Relaxed structures: MgBe2P2

A uniaxial stress strained MgBe2P2 along [11-20]. Positive strain is tensile. Indices refer to the conventional cell of the ordered crystal (P-3m1). The atoms and the rest of the lattice relaxed, so that the only stress is the imposed one.

MgBe2P2 (P-3m1), relaxed in LDA (VASP):
{"group": "P-3m1", "cell": {"a": 3.601, "c": 6.129}, "sites": [["Be", "2d", "1/3", "2/3", 0.626], ["Mg", "1a", 0, 0, 0], ["P", "2d", "1/3", "2/3", 0.2662]]}

MgBe2P2 (P-3m1), -0.8% uniaxial strain along [11-20], relaxed in LDA (VASP):
{"group": "C2/m", "cell": {"a": 6.247, "b": 3.572, "c": 6.138, "beta": 90.07}, "sites": [["Be", "4i", 0.166, 0.5, 0.3744], ["Mg", "2a", 0, 0, 0], ["P", "4i", 0.1669, 0.5, 0.7337]]}

MgBe2P2 (P-3m1), -1.6% uniaxial strain along [11-20], relaxed in LDA (VASP):
{"group": "C2/m", "cell": {"a": 6.258, "b": 3.543, "c": 6.146, "beta": 90.13}, "sites": [["Be", "4i", 0.1652, 0.5, 0.3748], ["Mg", "2a", 0, 0, 0], ["P", "4i", 0.1671, 0.5, 0.7336]]}

MgBe2P2 (P-3m1), -2.4% uniaxial strain along [11-20], relaxed in LDA (VASP):
{"group": "C2/m", "cell": {"a": 6.269, "b": 3.515, "c": 6.154, "beta": 90.21}, "sites": [["Be", "4i", 0.1643, 0.5, 0.3751], ["Mg", "2a", 0, 0, 0], ["P", "4i", 0.1673, 0.5, 0.7336]]}

MgBe2P2 (P-3m1), -2.4% uniaxial strain along [11-20], other dimensions held, relaxed in LDA (VASP):
{"group": "C2/m", "cell": {"a": 6.237, "b": 3.515, "c": 6.13, "beta": 90.0}, "sites": [["Be", "4i", 0.1644, 0.5, 0.3752], ["Mg", "2a", 0, 0, 0], ["P", "4i", 0.1673, 0.5, 0.7339]]}
